Relaxed structures: InGaAl2O6

One point defect at a time was put into InGaAl2O6: Al vacancy (site 2 of 2); Ga-on-Al antisite (site 2 of 2). The perfect cell has 40 atoms. Its lattice was held, and the atoms relaxed.

A neutral Al vacancy (site 2 of 2) in InGaAl2O6 (R3), 40-atom cell, spin-polarized, relaxed in PBEsol:
{"group": "R3", "cell": {"a": 10.227, "c": 13.684}, "sites": [["Al", "3a", 0, 0, 0.505], ["Al", "9b", 0.1658, 0.3477, 0.8318], ["Al", "9b", 0.1675, 0.8296, 0.0284], ["Ga", "3a", 0, 0, 0.307], ["Ga", "9b", 0.0025, 0.5058, 0.2897], ["In", "3a", 0, 0, 0.9967], ["In", "9b", 0.1695, 0.3451, 0.3421], ["O", "9b", 0.0018, 0.6373, 0.5904], ["O", "9b", 0.0025, 0.1561, 0.5788], ["O", "9b", 0.0178, 0.3504, 0.7525], ["O", "9b", 0.0179, 0.1926, 0.9218], ["O", "9b", 0.0462, 0.8292, 0.7385], ["O", "9b", 0.1531, 0.1471, 0.4147], ["O", "9b", 0.1586, 0.6709, 0.7501], ["O", "9b", 0.1687, 0.4814, 0.9275]]}

A neutral Ga-on-Al antisite (site 2 of 2) in InGaAl2O6 (R3), 40-atom cell, relaxed in PBEsol:
{"group": "R3", "cell": {"a": 10.227, "c": 13.684}, "sites": [["Al", "3a", 0, 0, 0.4986], ["Al", "9b", 0.0001, 0.5004, 0.6928], ["Al", "9b", 0.1681, 0.3371, 0.8305], ["Ga", "3a", 0, 0, 0.3006], ["Ga", "3a", 0, 0, 0.7], ["Ga", "9b", 0.167, 0.8324, 0.6309], ["In", "3a", 0, 0, 0.0046], ["In", "9b", 0.0008, 0.4996, 0.0038], ["O", "9b", 0.0031, 0.6441, 0.5899], ["O", "9b", 0.0044, 0.1487, 0.5875], ["O", "9b", 0.0219, 0.1919, 0.9219], ["O", "9b", 0.0237, 0.8383, 0.7471], ["O", "9b", 0.0247, 0.3461, 0.7456], ["O", "9b", 0.1548, 0.1425, 0.4128], ["O", "9b", 0.1551, 0.677, 0.7465], ["O", "9b", 0.1711, 0.4792, 0.9228]]}
